Computed properties of Ta2CoCuAl4 (R-3m)

Ta2CoCuAl4 was modelled from Ti2CoCuAl4 (R-3m; itself made from RuNiAl2 by substitution) by replacing Ti by Ta.

Structure relaxed by r2SCAN in the program VASP. Relaxed separately: PBEsol (VASP) and the machine-learned potential SevenNet-0.

Computing times, on virtual CPUs of a shared Intel Xeon server
Method | k-points | One run
r2SCAN (VASP) | 10×10×10 | not given
r2SCAN (GPAW) | 10×10×10 | 15 min on 8 CPUs
PBEsol (VASP) | 10×10×10 | not given
OFR2 (VASP) | 10×10×10 | not given
SevenNet-0 | n/a | under 1 s on 1 CPU
One run is the wall time to compute the 8-atom cell from scratch, at fixed geometry with those k-points, plus any analysis of its bands, orbitals and charges, which differs between methods.

A machine-learned potential finds that this structure, once disturbed, distorts and gains at least 124 meV per atom. The properties listed below are for a state with no moment on Co. The density of states is a broadened average over interpolated bands, and can be 20% or more from the value at the Fermi level itself.

The crystal is trigonal (R-3m). Its primitive cell in extended XYZ format, in Å:
8
Lattice="-1.3003 3.5983 -2.209 1.3003 -3.5983 -2.209 -6.0423 -3.5396 2.209" pbc="T T T"
Al -1.113 0.954 -2.209
Al -2.165 -0.782 0
Al -3.878 -2.757 -2.209
Al -4.929 -4.493 0
Ta -1.451 -1.881 -2.209
Ta -4.591 -1.659 0
Co 0 0 0
Cu -2.371 -3.569 0

Property | Method and value
Formation energy (eV/atom) | r2SCAN gives 0.036, PBEsol gives 0.030, SevenNet-0 gives −0.053
Volume per atom (Å³) | r2SCAN gives 14.55, PBEsol gives 14.47, SevenNet-0 gives 14.86
Density of states at E_F (states/eV per atom) | r2SCAN gives 0.62, PBEsol gives 0.72

It has no band gap in r2SCAN, and the states at the Fermi level are mainly Ta d.

At 0 K, SevenNet-0 finds it unstable against strain. In r2SCAN it is unstable against its elements.